Relaxed structures: C

One point defect at a time was put into pure C: C vacancy (site 1 of 2); O interstitial; H interstitial. The perfect cell has 48 atoms. Its lattice was held, and the atoms relaxed.

C (P63/mmc), relaxed in rVV10:
{"group": "P6_3/mmc", "cell": {"a": 2.47, "c": 6.763}, "sites": [["C", "2b", 0, 0, 0.25], ["C", "2d", "1/3", "2/3", 0.75]]}

A neutral C vacancy (site 1 of 2) in C (P63/mmc), 48-atom cell, spin-polarized, relaxed in rVV10:
{"group": "R32", "cell": {"a": 8.557, "c": 20.289}, "sites": [["C", "3b", 0, 0, 0.5], ["C", "6c", 0, 0, 0.1665], ["C", "6c", 0, 0, 0.3333], ["C", "9d", 0, 0.1697, 0], ["C", "9d", 0, 0.4991, 0], ["C", "9d", 0, 0.6649, 0], ["C", "9e", 0, 0.3334, 0.5], ["C", "9e", 0, 0.5001, 0.5], ["C", "9e", 0, 0.8333, 0.5], ["C", "18f", 0, 0.8333, 0.8334], ["C", "18f", 0, 0.5, 0.8333], ["C", "18f", 0.0012, 0.1681, 0.6667], ["C", "18f", 0.0039, 0.5035, 0.6667]]}

A neutral O interstitial in C (P63/mmc), 48-atom cell, relaxed in rVV10:
49
Lattice="-2.4702 -4.2785 6.763 4.9403 0 6.763 -2.4702 4.2785 6.763" pbc="T T T"
C 0 0.151 1.55
O -1.211 1.262 3.768
C -1.21 0.528 5.02
C -1.21 2.042 4.993
C 2.494 -0.14 5.138
C 1.256 0.565 5.145
C -1.209 -2.288 5.171
C 0.04 -1.576 5.196
C 0.061 -0.169 5.191
C -2.47 -2.699 8.274
C 3.701 -0.562 8.34
C 2.465 0.149 8.32
C 2.464 1.581 8.277
C -0.005 -2.701 8.42
C -1.24 -1.991 8.366
C 1.233 -1.989 8.435
C -1.239 -0.561 8.405
C 1.235 -0.561 8.399
C -2.473 0.15 8.405
C -0.004 0.151 8.414
C -2.472 1.578 8.427
C -0.004 1.577 8.411
C -1.239 2.288 8.422
C 1.235 2.289 8.364
C -1.24 3.72 8.39
C 1.25 -3.702 11.903
C -1.215 -2.266 11.899
C 1.25 -2.279 11.906
C 0.024 -1.562 11.895
C 2.481 -1.576 11.943
C -2.411 -1.534 11.927
C -2.431 -0.127 11.941
C 0.027 -0.14 11.908
C -3.679 0.587 11.924
C -1.2 0.577 11.925
C 1.265 0.565 11.918
C -1.199 1.999 11.934
C 1.266 2.012 11.915
C 0.027 2.716 11.913
C 2.462 2.745 11.93
C 2.46 -0.17 11.952
C 1.231 -1.985 15.017
C 1.23 -0.564 15.118
C -1.237 -0.562 15.17
C -0.003 0.148 15.175
C -2.474 0.151 15.179
C -0.003 1.579 15.2
C 1.231 2.292 15.175
C 0.012 -0.127 18.693

A neutral H interstitial in C (P63/mmc), 48-atom cell, spin-polarized, relaxed in rVV10:
{"group": "R3", "cell": {"a": 8.557, "c": 20.289}, "sites": [["C", "3a", 0, 0, 0.2487], ["C", "3a", 0, 0, 0.5818], ["C", "3a", 0, 0, 0.9312], ["C", "9b", 0, 0.6665, 0.0842], ["C", "9b", 0, 0.8334, 0.7507], ["C", "9b", 0, 0.8289, 0.9179], ["C", "9b", 0.0001, 0.3335, 0.0843], ["C", "9b", 0.0001, 0.1667, 0.4169], ["C", "9b", 0.0001, 0.8332, 0.0855], ["C", "9b", 0.0002, 0.3336, 0.5835], ["C", "9b", 0.0009, 0.5016, 0.2497], ["C", "9b", 0.001, 0.8344, 0.2488], ["C", "9b", 0.1653, 0.3333, 0.2493], ["C", "9b", 0.1659, 0.8317, 0.9165], ["C", "9b", 0.1666, 0.4999, 0.7521], ["C", "9b", 0.1666, 0.1656, 0.582], ["C", "9b", 0.1667, 0.1666, 0.417], ["C", "9b", 0.1667, 0.4999, 0.4173], ["H", "3a", 0, 0, 0.9865]]}
